Crystal record: SnSiO4 (Fmmm)

The starting structure is that of SiO2 (I4/mmm), with half of the Si replaced by Sn in one ordered arrangement.

VASP relaxed the cell in PBE, with PBE PAW potentials (O, Si, Sn_d), a 520 eV cutoff, Gaussian smearing of 0.02 eV. That geometry also served for the hybrid HSE06@PBE (GPAW). A copy was also relaxed with the machine-learned potential MACE-MPA-0.

Computing times, on virtual CPUs of a shared server
Method | k-points | One run
PBE (VASP) | 5×5×5 | not given
HSE06@PBE (GPAW) | 3×3×3 | 4.5 min on 6 CPUs
MACE-MPA-0 | n/a | under 1 s on 1 CPU
One run is the wall time to compute the 12-atom cell from scratch, at fixed geometry with those k-points, plus any analysis of its bands, orbitals and charges, which differs between methods.

A machine-learned potential finds that this structure, once disturbed, distorts and gains at least 87 meV per atom.

The crystal is orthorhombic, Fmmm (No. 69), with a = 5.576 Å, b = 13.356 Å, c = 15.042 Å. Its sites are O 8d (1/4, 0, 1/4), 8e (1/4, 1/4, 0), 16m (0, 0.1192, 0.0909); Si 8h (0, 0.1853, 0); Sn 8i (0, 0, 0.1638). Si has 4 O at 1.63 to 1.64 Å; Sn has 4 O at 1.90 to 1.93 Å.

At 0 K, MACE-MPA-0 finds it unstable, with imaginary vibration at the zone centre (down to 172i cm⁻¹).

Property | PBE | HSE06@PBE | MACE-MPA-0
Band gap (eV) | 2.16 | 4.03 | n/a
Formation energy (eV/atom) | −1.963 | n/a | −2.125
Volume per atom (Å³) | 23.34 | n/a | 23.30
Harmonic-mean electron mass (m_e) | 0.510 | n/a | n/a

In PBE the gap is direct; the valence edge is mainly O p; the conduction edge is mainly Sn s and O s. mBJ in the program VASP has no result, as it failed a test of convergence.